Relaxed structures: InGaO3

One point defect at a time was put into InGaO3: Ga vacancy; In-on-Ga antisite; Ga-on-In antisite. The perfect cell has 40 atoms. Its lattice was held, and the atoms relaxed.

InGaO3 (R32), relaxed in PBE (Quantum ESPRESSO):
{"group": "R32", "cell": {"a": 5.33, "c": 14.082}, "sites": [["Ga", "6c", 0, 0, 0.3947], ["In", "6c", 0, 0, 0.108], ["O", "9d", 0, 0.3227, 0], ["O", "9e", 0, 0.7208, 0.5]]}

A neutral Ga vacancy in InGaO3 (R32), 40-atom cell, spin-polarized, relaxed in PBE (Quantum ESPRESSO):
{"group": "R3", "cell": {"a": 10.66, "c": 14.082}, "sites": [["Ga", "3a", 0, 0, 0.3989], ["Ga", "9b", 0.1671, 0.8325, 0.9391], ["Ga", "9b", 0.169, 0.3407, 0.7289], ["In", "3a", 0, 0, 0.1136], ["In", "3a", 0, 0, 0.8947], ["In", "9b", 0.166, 0.8267, 0.4412], ["In", "9b", 0.1717, 0.3472, 0.2266], ["O", "9b", 0.0035, 0.8335, 0.3316], ["O", "9b", 0.0036, 0.1465, 0.4881], ["O", "9b", 0.004, 0.8439, 0.002], ["O", "9b", 0.0059, 0.3366, 0.331], ["O", "9b", 0.0288, 0.1931, 0.8328], ["O", "9b", 0.0295, 0.692, 0.837], ["O", "9b", 0.1438, 0.6694, 0.3369], ["O", "9b", 0.1615, 0.4723, 0.8339]]}

A neutral In-on-Ga antisite in InGaO3 (R32), 40-atom cell, relaxed in PBE (Quantum ESPRESSO):
{"group": "R3", "cell": {"a": 10.66, "c": 14.082}, "sites": [["Ga", "3a", 0, 0, 0.3925], ["Ga", "9b", 0.0008, 0.5005, 0.606], ["Ga", "9b", 0.1681, 0.831, 0.7294], ["In", "3a", 0, 0, 0.1077], ["In", "3a", 0, 0, 0.6107], ["In", "3a", 0, 0, 0.8925], ["In", "9b", 0.001, 0.5011, 0.1086], ["In", "9b", 0.0045, 0.5021, 0.8919], ["O", "9b", 0, 0.6395, 0.5018], ["O", "9b", 0.0021, 0.8413, 0.0007], ["O", "9b", 0.0044, 0.8343, 0.3323], ["O", "9b", 0.0055, 0.3353, 0.3319], ["O", "9b", 0.0268, 0.1927, 0.8321], ["O", "9b", 0.146, 0.0049, 0.4955], ["O", "9b", 0.1531, 0.6727, 0.3356], ["O", "9b", 0.1683, 0.4728, 0.8329]]}

A neutral Ga-on-In antisite in InGaO3 (R32), 40-atom cell, relaxed in PBE (Quantum ESPRESSO):
{"group": "R3", "cell": {"a": 10.66, "c": 14.082}, "sites": [["Ga", "3a", 0, 0, 0.3935], ["Ga", "3a", 0, 0, 0.6044], ["Ga", "3a", 0, 0, 0.8946], ["Ga", "9b", 0.0053, 0.5018, 0.6046], ["Ga", "9b", 0.1653, 0.83, 0.7262], ["In", "3a", 0, 0, 0.1079], ["In", "9b", 0.0003, 0.5012, 0.8925], ["In", "9b", 0.1674, 0.3383, 0.443], ["O", "9b", 0.001, 0.141, 0.4995], ["O", "9b", 0.0038, 0.8311, 0.3325], ["O", "9b", 0.0074, 0.3363, 0.3343], ["O", "9b", 0.0241, 0.1785, 0.8392], ["O", "9b", 0.0281, 0.6943, 0.8314], ["O", "9b", 0.1569, 0.1558, 0.9982], ["O", "9b", 0.1638, 0.4688, 0.8325], ["O", "9b", 0.1658, 0.6712, 0.3325]]}
